Tetragonal VNi2Al3 from first principles

The starting structure is a calculated one from the Alexandria database (agm003437849).

We optimised the atoms and lattice with plane-wave r2SCAN in VASP, keeping the symmetry. For comparison we relaxed it with PBEsol (GPAW) and the machine-learned potential MACE-MPA-0.

Computing times, on virtual CPUs of a shared Intel Xeon server
Method | k-points | One run
r2SCAN (VASP) | 14×14×4 | not given
r2SCAN (GPAW) | 14×14×4 | 2.1 min on 6 CPUs
PBEsol (GPAW) | 14×14×4 | 2.6 min on 2 CPUs
rMS-RPBEl (VASP) | 14×14×4 | not given
MACE-MPA-0 | n/a | under 1 s on 1 CPU
One run is the wall time to compute the 6-atom cell from scratch, at fixed geometry with those k-points, plus any analysis of its bands, orbitals and charges, which differs between methods.

The properties listed below are for a state with no moment on Ni. The density of states is a broadened average over interpolated bands, and can be 20% or more from the value at the Fermi level itself.

The crystal is tetragonal (P4/mmm). Its primitive cell in extended XYZ format, in Å:
6
Lattice="2.7771 0 0 0 2.7771 0 0 0 9.73" pbc="T T T"
Al 1.389 1.389 4.865
Al 1.389 1.389 1.875
Al 1.389 1.389 7.855
V 0 0 0
Ni 0 0 3.362
Ni 0 0 6.368

Formation energy (eV/atom): r2SCAN gives −0.557, PBEsol gives −0.513, MACE-MPA-0 gives −0.500
Volume per atom (Å³): r2SCAN gives 12.51, PBEsol gives 12.52, MACE-MPA-0 gives 12.72
Bulk modulus (GPa): MACE-MPA-0 gives 147
Density of states at E_F (states/eV per atom): r2SCAN gives 0.43, PBEsol gives 0.46
Highest phonon at Γ (cm⁻¹): PBEsol gives 359, MACE-MPA-0 gives 310

It has no band gap in r2SCAN, and the states at the Fermi level are mainly Ni d and V d.

At 0 K, PBEsol finds no imaginary vibration at the zone centre, though MACE-MPA-0 finds it unstable, with imaginary vibration in a supercell of 24 atoms (down to 69i cm⁻¹).